Monoclinic TaMoS2Te2 from first principles

The starting structure is that of MoS2 (P6_3/mmc), with 1/2 of the Mo replaced by Ta and 1/2 of the S replaced by Te in one ordered arrangement.

How was it computed?
We optimised the atoms and lattice with plane-wave r2SCAN+rVV10 in our DFT code, keeping the symmetry. We then ran the hybrid HSE06 (our DFT code) on the result. For comparison we relaxed it with rVV10 (our DFT code).

Computing times, on virtual CPUs of a shared AMD EPYC server
Method | k-points | One run
r2SCAN+rVV10 (our DFT code) | 6×9×3 | 89 s on 2 CPUs
r2SCAN+rVV10 (VASP) | 6×9×3 | not given
rVV10 (our DFT code) | 6×9×3 | 96 s on 1 CPU
r2SCAN (VASP) | 6×9×3 | not given
OFR2 (VASP) | 6×9×3 | not given
HSE06 (our DFT code) | 6×9×3 | 2 min on 8 CPUs
HSE03 (our DFT code) | 6×9×3 | 2.2 min on 8 CPUs
One run is the wall time to compute the 12-atom cell from scratch, at fixed geometry with those k-points, plus any analysis of its bands, orbitals and charges, which differs between methods.

The formation energy's elemental references include the S8 molecule. HSE06 tends to make a metal's bands too wide and its moments too large, so a GGA is often nearer to measurement. The density of states is a broadened average over interpolated bands, and can be 20% or more from the value at the Fermi level itself.

Where are the atoms?
data_TaMoS2Te2
_symmetry_space_group_name_H-M 'Pm'
_symmetry_Int_Tables_number 6
_cell_length_a 5.93
_cell_length_b 3.425
_cell_length_c 13.537
_cell_angle_alpha 90
_cell_angle_beta 90.08
_cell_angle_gamma 90
loop_
_atom_site_label
_atom_site_fract_x
_atom_site_fract_y
_atom_site_fract_z
S1 0.8327 0 0.8788
S2 0.6693 0.5 0.135
S3 0.1711 0 0.3434
S4 0.3258 0.5 0.8757
Mo1 0.3381 0.5 0.2399
Mo2 0.1615 0 0.7706
Te1 0.8341 0 0.6296
Te2 0.6625 0.5 0.3844
Te3 0.3258 0.5 0.6319
Te4 0.1774 0 0.0976
Ta1 0.8344 0 0.2387
Ta2 0.6672 0.5 0.7746

What does the calculation predict?
Formation energy (eV/atom): r2SCAN+rVV10 gives −0.728, rVV10 gives −0.607
Volume per atom (Å³): r2SCAN+rVV10 gives 22.91, rVV10 gives 23.61
Bulk modulus (GPa): rVV10 gives 40
Density of states within 0.4 eV of E_F (states/eV per atom): r2SCAN+rVV10 gives 0.54, HSE06 gives 0.41, rVV10 gives 0.61

It has no band gap in r2SCAN+rVV10, and the states at the Fermi level are mainly Mo d and Ta d. It has none in HSE06 or HSE03 either.

What is known of its stability?
At 0 K, rVV10 finds no imaginary vibration at the zone centre.